Relaxed structures: BiInO3

One point defect at a time was put into BiInO3: In vacancy; Bi-on-In antisite; In-on-Bi antisite. The perfect cell has 30 atoms. Its lattice was held, and the atoms relaxed.

A neutral In vacancy in BiInO3 (R32), 30-atom cell, spin-polarized, relaxed in PBEsol (VASP):
29
Lattice="-5.7923 0 0 2.8962 -5.0163 0 0 0 15.1091" pbc="T T T"
O -1.023 -4.995 0.041
O 1.941 -3.404 0.041
O -0.918 -1.633 0.041
In -2.896 -1.672 0.988
Bi 0 0 1.59
O -2.401 -3.174 2.584
O -4.444 -1.35 2.584
O -1.843 -0.492 2.584
Bi 0 -3.344 3.442
In -2.896 -1.672 4.25
O -0.486 -4.811 5.049
O 1.513 -3.032 5.049
O -1.027 -2.19 5.049
Bi 0 -3.344 6.599
O 1.101 -4.771 7.716
O -1.786 -3.584 7.716
O 0.685 -1.678 7.716
Bi -2.896 -1.672 8.368
In 0 0 8.97
O -3.73 -3.225 10.05
O -1.135 -1.618 10.05
O -3.824 -0.174 10.05
In 0 -3.344 10.829
Bi -2.896 -1.672 11.664
O 0.866 -4.662 12.5
O -1.574 -3.435 12.5
O 0.708 -1.936 12.5
Bi 0 0 13.393
In 0 -3.344 14.118

A neutral Bi-on-In antisite in BiInO3 (R32), 30-atom cell, relaxed in PBEsol (VASP):
30
Lattice="-5.7923 0 0 2.8962 -5.0163 0 0 0 15.1091" pbc="T T T"
In -2.896 -1.672 0.97
Bi 0 0 1.611
O -2.256 -3.132 2.621
O -4.48 -1.497 2.621
O -1.952 -0.388 2.621
Bi 0 -3.344 3.401
In -2.896 -1.672 4.156
O -0.572 -4.85 5.092
O 1.59 -3.087 5.092
O -1.018 -2.096 5.092
Bi 0 0 5.79
Bi 0 -3.344 6.778
O -2.243 -3.615 7.478
O -4.906 -1.266 7.478
O -1.54 -0.135 7.478
Bi -2.896 -1.672 8.431
In 0 0 9.136
O -3.837 -3.285 10.041
O -1.028 -1.681 10.041
O -3.823 -0.05 10.041
In 0 -3.344 10.975
Bi -2.896 -1.672 11.717
O 0.819 -4.721 12.562
O -1.602 -3.365 12.562
O 0.783 -1.947 12.562
Bi 0 0 13.486
In 0 -3.344 14.185
O -3.84 -3.357 15.094
O -0.965 -1.648 15.094
O -3.883 -0.012 15.094

A neutral In-on-Bi antisite in BiInO3 (R32), 30-atom cell, relaxed in PBEsol (VASP):
30
Lattice="-5.7923 0 0 2.8962 -5.0163 0 0 0 15.1091" pbc="T T T"
O -1.138 -4.986 0.106
O 1.991 -3.508 0.106
O -0.853 -1.538 0.106
In -2.896 -1.672 0.955
In 0 0 1.628
O -2.218 -3.168 2.505
O -4.531 -1.512 2.505
O -1.94 -0.337 2.505
Bi 0 -3.344 3.266
In -2.896 -1.672 4.09
O -0.884 -4.883 4.966
O 1.775 -3.34 4.966
O -0.891 -1.809 4.966
In 0 0 5.863
Bi 0 -3.344 6.635
O -2.168 -3.601 7.463
O -4.931 -1.338 7.463
O -1.589 -0.077 7.463
Bi -2.896 -1.672 8.433
In 0 0 9.109
O -3.846 -3.315 10.076
O -0.999 -1.673 10.076
O -3.844 -0.028 10.076
In 0 -3.344 11.045
Bi -2.896 -1.672 11.713
O 0.727 -4.763 12.692
O -1.592 -3.264 12.692
O 0.865 -2.005 12.692
Bi 0 0 13.527
In 0 -3.344 14.286
